Crystal record: Sc2AgCuCl8 (P-4)

The starting structure is that of CuAlCl4 (P-42c), with half of the Cu replaced by Ag and Al replaced by Sc in one ordered arrangement.

Method
We optimised the atoms and lattice with plane-wave PBEsol in VASP, keeping the symmetry. We then ran r2SCAN+rVV10 (VASP) on the result. For comparison we relaxed it with the machine-learned potential SevenNet-l3i5.

Computing times, on virtual CPUs of a shared server
Method | k-points | One run
PBEsol (VASP) | 5×5×3 | 3.4 min on 2 CPUs
r2SCAN+rVV10 (VASP) | 5×5×3 | 12 min on 4 CPUs
SevenNet-l3i5 | n/a | under 1 s on 1 CPU
One run is the wall time to compute the 12-atom cell from scratch, at fixed geometry with those k-points, plus any analysis of its bands, orbitals and charges, which differs between methods.

Structure
data_Sc2AgCuCl8
_symmetry_space_group_name_H-M 'P-4'
_symmetry_Int_Tables_number 81
_cell_length_a 5.587
_cell_length_b 5.587
_cell_length_c 10.596
_cell_angle_alpha 90
_cell_angle_beta 90
_cell_angle_gamma 90
loop_
_atom_site_label
_atom_site_fract_x
_atom_site_fract_y
_atom_site_fract_z
Cl1 0.2562 0.7278 0.1341
Cl2 0.2403 0.2437 0.3829
Sc1 0 0.5 0.2609
Cu1 0 0 0.5
Ag1 0 0 0

Sc has 4 Cl at 2.34 to 2.35 Å; Cu has 4 Cl at 2.28 Å; Ag has 4 Cl at 2.53 Å.

Stability
At 0 K, SevenNet-l3i5 finds no imaginary vibration in a supercell of 48 atoms.

Properties
Property | Method and value
Band gap (eV) | PBEsol gives 2.19, r2SCAN+rVV10 gives 2.49
Formation energy (eV/atom) | PBEsol gives −1.490, SevenNet-l3i5 gives −1.508
Volume per atom (Å³) | PBEsol gives 27.56, SevenNet-l3i5 gives 30.49
Bulk modulus (GPa) | SevenNet-l3i5 gives 5
Harmonic-mean electron mass (m_e) | PBEsol gives 0.935

In PBEsol the gap is indirect; the valence edge is mainly Cu d; the conduction edge is mainly Sc d. Local-orbital PBE in the program SIESTA disagrees on the harmonic-mean electron mass, giving 1.237 m_e.